Monoclinic La4SeSO12 from first principles

This crystal was built from La2SO6 (C2/c) by replacing 50% of the S by Se in an ordered pattern.

Method
The geometry is from PBEsol (Quantum ESPRESSO, 40 Ry cutoff) under symmetry constraints. Single-point runs followed with the hybrid HSE06@PBE (GPAW). Values from the machine-learned potential MACE-MPA-0+D3(BJ) follow a separate relaxation.

Computing times, on virtual CPUs of a shared server
Method | k-points | One run
PBEsol (Quantum ESPRESSO) | 5×5×3 | 4.7 min on 8 CPUs
r2SCAN+rVV10 (VASP) | 5×5×3 | not given
HSE06@PBE (GPAW) | 3×3×2 | not given
MACE-MPA-0+D3(BJ) | n/a | under 1 s on 1 CPU
One run is the wall time to compute the 18-atom cell from scratch, at fixed geometry with those k-points, plus any analysis of its bands, orbitals and charges, which differs between methods.

The formation energy's elemental references include the S8 molecule.

Structure
The crystal is monoclinic (C2). Its primitive cell in fractional coordinates:
a, b, c = 7.513, 7.513, 8.391 Å; α, β, γ = 106.31°, 106.31°, 33.3°
O 0.7675 0.0535 0.2075
O 0.9465 0.2325 0.2925
O 0.2588 0.9425 0.8
O 0.0575 0.7412 0.7
O 0.7721 0.7336 0.8784
O 0.2664 0.2279 0.6216
O 0.7183 0.2815 0.5909
O 0.742 0.7653 0.375
O 0.2523 0.7443 0.1046
O 0.2347 0.258 0.125
O 0.7185 0.2817 0.9091
O 0.2557 0.7477 0.3954
Se 0.9484 0.0516 0.75
S 0.0501 0.9499 0.25
La 0.6641 0.6715 0.0869
La 0.3285 0.3359 0.4131
La 0.6797 0.6611 0.5824
La 0.3389 0.3203 0.9176

Stability
At 0 K, MACE-MPA-0+D3(BJ) finds no imaginary vibration at the zone centre.

Properties
Method | Band gap (eV) | Formation energy (eV/atom) | Volume per atom (Å³) | Bulk modulus (GPa)
PBEsol | 3.70 | −2.637 | 13.81 | n/a
HSE06@PBE | 5.63 | n/a | n/a | n/a
MACE-MPA-0+D3(BJ) | n/a | −2.830 | 14.00 | 114

In PBEsol the gap is indirect; the valence edge is mainly O p; the conduction edge is mainly O p and Se s.